Relaxed structures: Ti3O

Hydrostatic pressure was applied to Ti3O. The atoms and the lattice relaxed at each pressure.

Ti3O (R32), relaxed in r2SCAN (VASP):
{"group": "R32", "cell": {"a": 5.137, "c": 28.622}, "sites": [["O", "6c", 0, 0, 0.2085], ["O", "6c", 0, 0, 0.3748], ["Ti", "9d", 0, 0.3391, 0], ["Ti", "9e", 0, 0.3424, 0.5], ["Ti", "18f", 0.0012, 0.6601, 0.0835]]}

Ti3O (R32), at 2 GPa, relaxed in r2SCAN (VASP):
{"group": "R32", "cell": {"a": 5.117, "c": 28.512}, "sites": [["O", "6c", 0, 0, 0.2085], ["O", "6c", 0, 0, 0.3748], ["Ti", "9d", 0, 0.3385, 0], ["Ti", "9e", 0, 0.3416, 0.5], ["Ti", "18f", 0.0012, 0.6608, 0.0835]]}

Ti3O (R32), at 2 GPa, relaxed in PBEsol (VASP):
{"group": "R32", "cell": {"a": 5.061, "c": 28.332}, "sites": [["O", "6c", 0, 0, 0.2085], ["O", "6c", 0, 0, 0.3748], ["Ti", "9d", 0, 0.3382, 0], ["Ti", "9e", 0, 0.3409, 0.5], ["Ti", "18f", 0.0014, 0.6614, 0.0835]]}

Ti3O (R32), at 4 GPa, relaxed in r2SCAN (VASP):
{"group": "R32", "cell": {"a": 5.097, "c": 28.408}, "sites": [["O", "6c", 0, 0, 0.2085], ["O", "6c", 0, 0, 0.3748], ["Ti", "9d", 0, 0.338, 0], ["Ti", "9e", 0, 0.3409, 0.5], ["Ti", "18f", 0.0012, 0.6614, 0.0835]]}

Ti3O (R32), at 4 GPa, relaxed in PBEsol (VASP):
{"group": "R32", "cell": {"a": 5.042, "c": 28.233}, "sites": [["O", "6c", 0, 0, 0.2085], ["O", "6c", 0, 0, 0.3748], ["Ti", "9d", 0, 0.3376, 0], ["Ti", "9e", 0, 0.3402, 0.5], ["Ti", "18f", 0.0013, 0.6621, 0.0835]]}

Ti3O (R32), at 6 GPa, relaxed in r2SCAN (VASP):
{"group": "R32", "cell": {"a": 5.079, "c": 28.31}, "sites": [["O", "6c", 0, 0, 0.2085], ["O", "6c", 0, 0, 0.3748], ["Ti", "9d", 0, 0.3374, 0], ["Ti", "9e", 0, 0.3403, 0.5], ["Ti", "18f", 0.0012, 0.6619, 0.0835]]}

Ti3O (R32), at 6 GPa, relaxed in PBEsol (VASP):
{"group": "R32", "cell": {"a": 5.023, "c": 28.138}, "sites": [["O", "6c", 0, 0, 0.2085], ["O", "6c", 0, 0, 0.3748], ["Ti", "9d", 0, 0.3371, 0], ["Ti", "9e", 0, 0.3395, 0.5], ["Ti", "18f", 0.0013, 0.6627, 0.0835]]}

Ti3O (R32), at 8 GPa, relaxed in r2SCAN (VASP):
{"group": "R32", "cell": {"a": 5.061, "c": 28.215}, "sites": [["O", "6c", 0, 0, 0.2085], ["O", "6c", 0, 0, 0.3748], ["Ti", "9d", 0, 0.337, 0], ["Ti", "9e", 0, 0.3397, 0.5], ["Ti", "18f", 0.0011, 0.6625, 0.0835]]}

Ti3O (R32), at 8 GPa, relaxed in PBEsol (VASP):
{"group": "R32", "cell": {"a": 5.005, "c": 28.048}, "sites": [["O", "6c", 0, 0, 0.2085], ["O", "6c", 0, 0, 0.3748], ["Ti", "9d", 0, 0.3365, 0], ["Ti", "9e", 0, 0.3388, 0.5], ["Ti", "18f", 0.0013, 0.6633, 0.0835]]}
